Relaxed structures: Ga

Films of Ga with (001) faces were cut to different thicknesses. Each has the bulk's composition, and bare surfaces. The in-plane lattice was held at the bulk's, and all atoms relaxed.

The (001) surface of Ga (Cmce), 6.7 Å film, relaxed in PBEsol (GPAW):
6
Lattice="4.4421 0.0002 0 -2.1147 3.9065 0 0 0 18.2201" pbc="T T F"
Ga 3.422 0.608 6.818
Ga 1.214 1.924 7.516
Ga -0.995 3.239 8.508
Ga 3.322 0.667 9.712
Ga 1.114 1.983 10.705
Ga -1.094 3.298 11.402

The (001) surface of Ga (Cmce), 9.0 Å film, relaxed in PBEsol (GPAW):
8
Lattice="4.4421 0.0002 0 -2.1147 3.9065 0 0 0 20.4585" pbc="T T F"
Ga 2.534 1.137 6.903
Ga 0.371 2.425 6.928
Ga -1.388 3.474 8.664
Ga 3.138 0.777 9.503
Ga -0.141 2.731 10.955
Ga 1.89 1.521 11.795
Ga 3.65 0.472 13.531
Ga -0.744 3.09 13.555

The (001) surface of Ga (Cmce), 11.2 Å film, relaxed in PBEsol (GPAW):
10
Lattice="4.4421 0.0002 0 -2.1147 3.9065 0 0 0 22.6969" pbc="T T F"
Ga 2.652 1.067 6.891
Ga 0.485 2.358 6.887
Ga -1.204 3.364 8.708
Ga 3.314 0.672 9.466
Ga 0.154 2.555 10.945
Ga 2.173 1.352 11.752
Ga -0.987 3.235 13.231
Ga 3.531 0.543 13.988
Ga 1.843 1.549 15.81
Ga -0.324 2.84 15.806

The (001) surface of Ga (Cmce), 13.4 Å film, relaxed in PBEsol (GPAW):
12
Lattice="4.4421 0.0002 0 -2.1147 3.9065 0 0 0 24.9352" pbc="T T F"
Ga 2.52 1.146 6.91
Ga 0.361 2.431 6.927
Ga -1.312 3.428 8.746
Ga 3.198 0.742 9.45
Ga 0.099 2.588 10.946
Ga 2.116 1.386 11.749
Ga -1.162 3.339 13.187
Ga 3.377 0.635 13.99
Ga -0.081 2.695 15.485
Ga 1.967 1.475 16.19
Ga 3.64 0.478 18.008
Ga -0.759 3.099 18.025
